Relaxed structures: TiSeS4

Biaxial strain was applied to TiSeS4 in the (100) plane. Positive strain is tensile. Indices refer to the conventional cell of the ordered crystal (P2/m). The atoms and the rest of the lattice relaxed, so that the only stress is the imposed one.

TiSeS4 (P2/m), relaxed in LDA (SIESTA) (doubtful: it relaxed to a cell whose proportions differ from the given one's by over 8%):
{"group": "P2/m", "cell": {"a": 5.348, "b": 3.443, "c": 6.103, "beta": 90.48}, "sites": [["S", "2m", 0.2671, 0, 0.3172], ["S", "2n", 0.2616, 0.5, 0.8419], ["Se", "1f", 0, 0.5, 0.5], ["Ti", "1a", 0, 0, 0]]}

TiSeS4 (P2/m), -1.2% biaxial strain in the (100) plane, relaxed in HSE06+D3 (VASP):
{"group": "P2/m", "cell": {"a": 5.865, "b": 3.406, "c": 6.009, "beta": 90.68}, "sites": [["S", "2m", 0.2394, 0, 0.3271], ["S", "2n", 0.2361, 0.5, 0.8362], ["Se", "1f", 0, 0.5, 0.5], ["Ti", "1a", 0, 0, 0]]}

TiSeS4 (P2/m), -1.2% biaxial strain in the (100) plane, relaxed in rev-vdW-DF2 (VASP):
{"group": "P2/m", "cell": {"a": 5.696, "b": 3.438, "c": 6.079, "beta": 90.45}, "sites": [["S", "2m", 0.2523, 0, 0.3228], ["S", "2n", 0.2474, 0.5, 0.8379], ["Se", "1f", 0, 0.5, 0.5], ["Ti", "1a", 0, 0, 0]]}

TiSeS4 (P2/m), -1.2% biaxial strain in the (100) plane, relaxed in r2SCAN+D3(BJ) (VASP):
{"group": "P2/m", "cell": {"a": 5.749, "b": 3.43, "c": 6.052, "beta": 90.5}, "sites": [["S", "2m", 0.2466, 0, 0.3255], ["S", "2n", 0.2425, 0.5, 0.8363], ["Se", "1f", 0, 0.5, 0.5], ["Ti", "1a", 0, 0, 0]]}

TiSeS4 (P2/m), -1.2% biaxial strain in the (100) plane, relaxed in LDA (SIESTA) (doubtful: it relaxed to a cell whose proportions differ from the given one's by over 8%):
{"group": "P2/m", "cell": {"a": 5.403, "b": 3.401, "c": 6.03, "beta": 90.46}, "sites": [["S", "2m", 0.268, 0, 0.3175], ["S", "2n", 0.2619, 0.5, 0.8416], ["Se", "1f", 0, 0.5, 0.5], ["Ti", "1a", 0, 0, 0]]}

TiSeS4 (P2/m), -2.4% biaxial strain in the (100) plane, relaxed in HSE06+D3 (VASP):
{"group": "P2/m", "cell": {"a": 5.899, "b": 3.365, "c": 5.936, "beta": 90.66}, "sites": [["S", "2m", 0.2408, 0, 0.3272], ["S", "2n", 0.2374, 0.5, 0.8361], ["Se", "1f", 0, 0.5, 0.5], ["Ti", "1a", 0, 0, 0]]}

TiSeS4 (P2/m), -2.4% biaxial strain in the (100) plane, relaxed in rev-vdW-DF2 (VASP):
{"group": "P2/m", "cell": {"a": 5.743, "b": 3.397, "c": 6.005, "beta": 90.47}, "sites": [["S", "2m", 0.2533, 0, 0.3232], ["S", "2n", 0.2481, 0.5, 0.8379], ["Se", "1f", 0, 0.5, 0.5], ["Ti", "1a", 0, 0, 0]]}

TiSeS4 (P2/m), -2.4% biaxial strain in the (100) plane, relaxed in r2SCAN+D3(BJ) (VASP):
{"group": "P2/m", "cell": {"a": 5.791, "b": 3.388, "c": 5.978, "beta": 90.5}, "sites": [["S", "2m", 0.2477, 0, 0.3258], ["S", "2n", 0.2434, 0.5, 0.8362], ["Se", "1f", 0, 0.5, 0.5], ["Ti", "1a", 0, 0, 0]]}

TiSeS4 (P2/m), -2.4% biaxial strain in the (100) plane, relaxed in LDA (SIESTA) (doubtful: it relaxed to a cell whose proportions differ from the given one's by over 8%):
{"group": "P2/m", "cell": {"a": 5.456, "b": 3.36, "c": 5.957, "beta": 90.44}, "sites": [["S", "2m", 0.2688, 0, 0.3177], ["S", "2n", 0.2623, 0.5, 0.8414], ["Se", "1f", 0, 0.5, 0.5], ["Ti", "1a", 0, 0, 0]]}

TiSeS4 (P2/m), -3.6% biaxial strain in the (100) plane, relaxed in HSE06+D3 (VASP):
{"group": "P2/m", "cell": {"a": 5.863, "b": 3.323, "c": 5.931, "beta": 90.63}, "sites": [["S", "2m", 0.3272, 0, 0.2424], ["S", "2n", 0.1639, 0.5, 0.7613], ["Se", "1e", 0.5, 0.5, 0], ["Ti", "1a", 0, 0, 0]]}

TiSeS4 (P2/m), -3.6% biaxial strain in the (100) plane, relaxed in rev-vdW-DF2 (VASP):
{"group": "P2/m", "cell": {"a": 5.789, "b": 3.355, "c": 5.931, "beta": 90.43}, "sites": [["S", "2m", 0.2544, 0, 0.3233], ["S", "2n", 0.2489, 0.5, 0.8377], ["Se", "1f", 0, 0.5, 0.5], ["Ti", "1a", 0, 0, 0]]}

TiSeS4 (P2/m), -3.6% biaxial strain in the (100) plane, relaxed in r2SCAN+D3(BJ) (VASP):
{"group": "P2/m", "cell": {"a": 5.831, "b": 3.347, "c": 5.905, "beta": 90.47}, "sites": [["S", "2m", 0.2489, 0, 0.3259], ["S", "2n", 0.2444, 0.5, 0.8361], ["Se", "1f", 0, 0.5, 0.5], ["Ti", "1a", 0, 0, 0]]}

TiSeS4 (P2/m), -3.6% biaxial strain in the (100) plane, relaxed in LDA (SIESTA) (doubtful: it relaxed to a cell whose proportions differ from the given one's by over 8%):
{"group": "P2/m", "cell": {"a": 5.508, "b": 3.319, "c": 5.884, "beta": 90.43}, "sites": [["S", "2m", 0.2698, 0, 0.318], ["S", "2n", 0.2629, 0.5, 0.8413], ["Se", "1f", 0, 0.5, 0.5], ["Ti", "1a", 0, 0, 0]]}

TiSeS4 (P2/m), -3.6% biaxial strain in the (100) plane, other dimensions held, relaxed in HSE06+D3 (VASP):
{"group": "P2/m", "cell": {"a": 5.827, "b": 3.323, "c": 5.863, "beta": 90.61}, "sites": [["S", "2m", 0.2462, 0, 0.3271], ["S", "2n", 0.2427, 0.5, 0.8359], ["Se", "1f", 0, 0.5, 0.5], ["Ti", "1a", 0, 0, 0]]}

TiSeS4 (P2/m), -3.6% biaxial strain in the (100) plane, other dimensions held, relaxed in rev-vdW-DF2 (VASP):
{"group": "P2/m", "cell": {"a": 5.647, "b": 3.355, "c": 5.931, "beta": 90.48}, "sites": [["S", "2m", 0.2596, 0, 0.3233], ["S", "2n", 0.2547, 0.5, 0.838], ["Se", "1f", 0, 0.5, 0.5], ["Ti", "1a", 0, 0, 0]]}

TiSeS4 (P2/m), -3.6% biaxial strain in the (100) plane, other dimensions held, relaxed in r2SCAN+D3(BJ) (VASP):
{"group": "P2/m", "cell": {"a": 5.705, "b": 3.347, "c": 5.905, "beta": 90.51}, "sites": [["S", "2m", 0.2534, 0, 0.3259], ["S", "2n", 0.2493, 0.5, 0.8362], ["Se", "1f", 0, 0.5, 0.5], ["Ti", "1a", 0, 0, 0]]}

TiSeS4 (P2/m), -3.6% biaxial strain in the (100) plane, other dimensions held, relaxed in LDA (SIESTA) (doubtful: it relaxed to a cell whose proportions differ from the given one's by over 8%):
{"group": "P2/m", "cell": {"a": 5.347, "b": 3.319, "c": 5.884, "beta": 90.51}, "sites": [["S", "2m", 0.276, 0, 0.3178], ["S", "2n", 0.27, 0.5, 0.8418], ["Se", "1f", 0, 0.5, 0.5], ["Ti", "1a", 0, 0, 0]]}
